Computed properties of Hg2Mn4Se5Te (P3m1)

This crystal was derived from Hg2Zn4Se5Te (P3m1; itself made from ZnSe by substitution) by replacing Zn by Mn.

Method
We optimised the atoms and lattice with plane-wave r2SCAN in VASP, keeping the symmetry. For comparison we relaxed it with PBEsol (VASP) and the machine-learned potential SevenNet-l3i5.

Computing times, on virtual CPUs of a shared Intel Xeon server
Method | k-points | One run
r2SCAN (VASP) | 9×9×2 | not given
r2SCAN (GPAW) | 9×9×2 | 16 min on 8 CPUs
PBEsol (VASP) | 9×9×2 | not given
HSE06 (VASP) | 5×5×1 | not given
SevenNet-l3i5 | n/a | under 1 s on 1 CPU
One run is the wall time to compute the 12-atom cell from scratch, at fixed geometry with those k-points, plus any analysis of its bands, orbitals and charges, which differs between methods.

The formation energy's elemental references include antiferromagnetic fcc Mn. The density of states is a broadened average over interpolated bands, and can be 20% or more from the value at the Fermi level itself. The spins were started parallel, and another order may lie lower.

Properties
Property | r2SCAN | PBEsol | SevenNet-l3i5
Formation energy (eV/atom) | −0.637 | −0.154 | −0.296
Spin moment per atom (μB) | 1.67 | 1.66 | n/a
Volume per atom (Å³) | 27.95 | 26.79 | 28.50
Bulk modulus (GPa) | n/a | n/a | 43
Density of states within 0.4 eV of E_F (states/eV per atom) | 0.03 | 0.32 | n/a

It has no band gap in r2SCAN.

Stability
At 0 K, SevenNet-l3i5 finds a vibration that is very soft or unstable.

Structure
The crystal is trigonal (P3m1). Its primitive cell in fractional coordinates:
a, b, c = 4.311, 4.311, 20.841 Å; α, β, γ = 90°, 90°, 120°
Mn 0.3333 0.6667 0.0014
Mn 0.6667 0.3333 0.1594
Mn 0.3333 0.6667 0.3168
Mn 0.3333 0.6667 0.6703
Se 0.3333 0.6667 0.1247
Se 0.6667 0.3333 0.2828
Se 0.6667 0.3333 0.6369
Se 0.3333 0.6667 0.7927
Se 0.6667 0.3333 0.968
Te 0.3333 0.6667 0.4491
Hg 0.6667 0.3333 0.509
Hg 0.6667 0.3333 0.839